Relaxed structures: Ga3Al2P3As2

Films of Ga3Al2P3As2 with (11-20) faces were cut to different thicknesses. Each has the bulk's composition, and bare surfaces. Indices refer to the conventional cell of the ordered crystal (R3m). The in-plane lattice was held at the bulk's, and all atoms relaxed.

The (11-20) surface of Ga3Al2P3As2 (R3m), 3.9 Å film, relaxed in LDA (Quantum ESPRESSO):
20
Lattice="16.0203 -0.0002 0 -0.9408 6.6584 0 0 0 14.9436" pbc="T T F"
As 14.922 1.111 6.166
As 1.741 3.906 6.188
P 8.323 2.466 6.356
P 11.152 5.088 6.375
P 4.576 6.538 6.367
Ga 12.847 0.452 7.186
Ga 6.283 1.868 7.233
Al -0.32 3.148 7.217
Ga 2.526 5.932 7.229
Al 9.107 4.447 7.252
Al 9.577 1.118 7.691
Ga 2.997 2.603 7.715
Ga 5.813 5.197 7.711
Al -0.791 6.477 7.726
Ga 12.377 3.781 7.757
P 11.623 1.759 8.569
P 5.047 3.209 8.576
P 7.853 5.795 8.587
As 2.211 0.577 8.755
As 14.451 4.44 8.778

The (11-20) surface of Ga3Al2P3As2 (R3m), 5.8 Å film, relaxed in LDA (Quantum ESPRESSO):
30
Lattice="16.0203 -0.0002 0 -0.9408 6.6584 0 0 0 16.8873" pbc="T T F"
As 15.039 0.946 6.2
As 1.977 3.638 6.203
P 8.475 2.326 6.349
P 11.261 4.974 6.34
P 4.784 6.354 6.344
Al -0.322 3.182 6.814
Ga 2.581 5.872 6.827
Ga 12.778 0.488 6.874
Ga 6.291 1.863 6.904
Al 9.066 4.497 6.894
Al 15.807 0.22 8.444
As 2.239 0.495 8.444
Al 9.246 1.491 8.444
P 11.6 1.782 8.444
Ga 2.736 2.887 8.444
P 5.087 3.164 8.444
Ga 12.003 4.124 8.444
As 14.442 4.467 8.444
Ga 5.533 5.496 8.444
P 7.88 5.804 8.444
Ga 12.778 0.488 10.013
Ga 6.291 1.863 9.984
Al 9.066 4.497 9.993
Al -0.322 3.182 10.073
Ga 2.581 5.872 10.06
P 8.475 2.326 10.538
P 11.261 4.974 10.547
P 4.784 6.354 10.543
As 15.039 0.946 10.687
As 1.977 3.638 10.684

The (11-20) surface of Ga3Al2P3As2 (R3m), 7.8 Å film, relaxed in LDA (Quantum ESPRESSO):
40
Lattice="16.0203 -0.0002 0 -0.9408 6.6584 0 0 0 18.8309" pbc="T T F"
As 15.027 0.948 6.134
As 1.977 3.644 6.152
P 8.467 2.334 6.35
P 11.26 4.971 6.369
P 4.806 6.347 6.366
Al -0.275 3.122 6.894
Ga 2.627 5.824 6.913
Ga 12.825 0.453 6.974
Ga 6.326 1.828 7.018
Al 9.102 4.456 7.029
Al 15.893 0.125 8.262
Al 9.307 1.424 8.336
Ga 2.801 2.811 8.299
Ga 12.082 4.053 8.363
Ga 5.586 5.434 8.384
As 2.29 0.447 8.475
P 11.644 1.735 8.491
P 5.12 3.124 8.493
As 14.494 4.408 8.493
P 7.915 5.765 8.524
As 14.964 1.079 10.338
P 8.385 2.436 10.307
P 11.174 5.064 10.34
P 4.649 6.453 10.338
Ga 6.056 2.105 10.447
As 1.82 3.776 10.356
Ga 12.552 0.723 10.468
Al 8.837 4.753 10.494
Ga 2.33 6.14 10.532
Al 15.423 3.455 10.569
Al 9.573 1.127 11.802
Ga 5.856 5.157 11.813
Ga 3.098 2.495 11.918
Ga 12.355 3.782 11.857
Al -0.745 6.452 11.936
P 11.731 1.641 12.462
P 5.276 3.018 12.465
P 7.997 5.663 12.481
As 2.447 0.315 12.679
As 14.556 4.277 12.697
